Relaxed structures: CrAlF6

In CrAlF6, one Al atom in 4 was replaced by Cd, Hg or Pb. All runs used one cell of 32 atoms, in which the atoms and the lattice relaxed.

CrAlF6 (R-3), spin-polarized, relaxed in r2SCAN:
{"group": "R-3", "cell": {"a": 4.911, "c": 12.876}, "sites": [["Al", "3a", 0, 0, 0], ["Cr", "3b", 0, 0, 0.5], ["F", "18f", 0.0103, 0.3967, 0.7476]]}

CrAlF6 (R-3), spin-polarized, relaxed in PBEsol:
{"group": "R-3", "cell": {"a": 4.957, "c": 12.845}, "sites": [["Al", "3a", 0, 0, 0], ["Cr", "3b", 0, 0, 0.5], ["F", "18f", 0.0089, 0.6064, 0.7479]]}

CrAlF6 (R-3), spin-polarized, relaxed in r2SCAN+rVV10:
{"group": "R-3", "cell": {"a": 4.823, "c": 12.889}, "sites": [["Al", "3a", 0, 0, 0], ["Cr", "3b", 0, 0, 0.5], ["F", "18f", 0.0104, 0.6271, 0.7475]]}

Cd substituting for Al in CrAlF6 (R-3), 1 in 4, spin-polarized, relaxed in r2SCAN:
{"group": "R-3", "cell": {"a": 9.821, "c": 13.274}, "sites": [["Al", "9e", 0, 0.5, 0], ["Cd", "3a", 0, 0, 0], ["Cr", "3b", 0, 0, 0.5], ["Cr", "9d", 0, 0.5, 0.5], ["F", "18f", 0.0044, 0.1763, 0.9024], ["F", "18f", 0.0088, 0.1994, 0.2499], ["F", "18f", 0.0098, 0.3095, 0.7376], ["F", "18f", 0.0438, 0.8695, 0.4161]]}

Cd substituting for Al in CrAlF6 (R-3), 1 in 4, spin-polarized, relaxed in PBEsol:
{"group": "R-3", "cell": {"a": 9.957, "c": 13.195}, "sites": [["Al", "9e", 0, 0.5, 0], ["Cd", "3a", 0, 0, 0], ["Cr", "3b", 0, 0, 0.5], ["Cr", "9d", 0, 0.5, 0.5], ["F", "18f", 0.009, 0.1773, 0.9029], ["F", "18f", 0.0094, 0.2042, 0.2479], ["F", "18f", 0.0104, 0.3049, 0.7367], ["F", "18f", 0.0491, 0.8757, 0.4163]]}

Cd substituting for Al in CrAlF6 (R-3), 1 in 4, spin-polarized, relaxed in r2SCAN+rVV10:
{"group": "R-3", "cell": {"a": 9.643, "c": 13.303}, "sites": [["Al", "9e", 0, 0.5, 0], ["Cd", "3a", 0, 0, 0], ["Cr", "3b", 0, 0, 0.5], ["Cr", "9d", 0, 0.5, 0.5], ["F", "18f", 0.0012, 0.8243, 0.0981], ["F", "18f", 0.0074, 0.1928, 0.2514], ["F", "18f", 0.0094, 0.3153, 0.7383], ["F", "18f", 0.0368, 0.8622, 0.4162]]}

Hg substituting for Al in CrAlF6 (R-3), 1 in 4, spin-polarized, relaxed in r2SCAN:
{"group": "R-3", "cell": {"a": 9.784, "c": 13.387}, "sites": [["Al", "9e", 0, 0.5, 0], ["Cr", "3b", 0, 0, 0.5], ["Cr", "9d", 0, 0.5, 0.5], ["F", "18f", 0.0016, 0.8238, 0.1011], ["F", "18f", 0.0085, 0.1987, 0.2504], ["F", "18f", 0.012, 0.3115, 0.736], ["F", "18f", 0.0447, 0.87, 0.4163], ["Hg", "3a", 0, 0, 0]]}

Hg substituting for Al in CrAlF6 (R-3), 1 in 4, spin-polarized, relaxed in PBEsol:
{"group": "R-3", "cell": {"a": 9.91, "c": 13.311}, "sites": [["Al", "9e", 0, 0.5, 0], ["Cr", "3b", 0, 0, 0.5], ["Cr", "9d", 0, 0.5, 0.5], ["F", "18f", 0.0026, 0.1778, 0.8995], ["F", "18f", 0.0094, 0.2031, 0.2485], ["F", "18f", 0.013, 0.3075, 0.7353], ["F", "18f", 0.0497, 0.8758, 0.4166], ["Hg", "3a", 0, 0, 0]]}

Hg substituting for Al in CrAlF6 (R-3), 1 in 4, spin-polarized, relaxed in r2SCAN+rVV10:
{"group": "R-3", "cell": {"a": 9.615, "c": 13.416}, "sites": [["Al", "9e", 0, 0.5, 0], ["Cr", "3b", 0, 0, 0.5], ["Cr", "9d", 0, 0.5, 0.5], ["F", "18f", 0.0067, 0.8243, 0.1015], ["F", "18f", 0.007, 0.1925, 0.2519], ["F", "18f", 0.0117, 0.317, 0.7367], ["F", "18f", 0.038, 0.863, 0.4164], ["Hg", "3a", 0, 0, 0]]}

Pb substituting for Al in CrAlF6 (R-3), 1 in 4, spin-polarized, relaxed in r2SCAN:
{"group": "R-3", "cell": {"a": 9.839, "c": 13.442}, "sites": [["Al", "9e", 0, 0.5, 0], ["Cr", "3b", 0, 0, 0.5], ["Cr", "9d", 0, 0.5, 0.5], ["F", "18f", 0.0053, 0.8246, 0.1007], ["F", "18f", 0.0093, 0.2004, 0.2499], ["F", "18f", 0.0125, 0.3102, 0.7347], ["F", "18f", 0.0476, 0.8728, 0.4164], ["Pb", "3a", 0, 0, 0]]}

Pb substituting for Al in CrAlF6 (R-3), 1 in 4, spin-polarized, relaxed in PBEsol:
{"group": "R-3", "cell": {"a": 9.944, "c": 13.44}, "sites": [["Al", "9e", 0, 0.5, 0], ["Cr", "3b", 0, 0, 0.5], ["Cr", "9d", 0, 0.5, 0.5], ["F", "18f", 0.0022, 0.8197, 0.1034], ["F", "18f", 0.0104, 0.2045, 0.2479], ["F", "18f", 0.0164, 0.3078, 0.7326], ["F", "18f", 0.055, 0.8805, 0.4169], ["Pb", "3a", 0, 0, 0]]}

Pb substituting for Al in CrAlF6 (R-3), 1 in 4, spin-polarized, relaxed in r2SCAN+rVV10:
{"group": "R-3", "cell": {"a": 9.662, "c": 13.483}, "sites": [["Al", "9e", 0, 0.5, 0], ["Cr", "3b", 0, 0, 0.5], ["Cr", "9d", 0, 0.5, 0.5], ["F", "18f", 0.0076, 0.1939, 0.2515], ["F", "18f", 0.0106, 0.8252, 0.1014], ["F", "18f", 0.0123, 0.3162, 0.7354], ["F", "18f", 0.0406, 0.8655, 0.4165], ["Pb", "3a", 0, 0, 0]]}
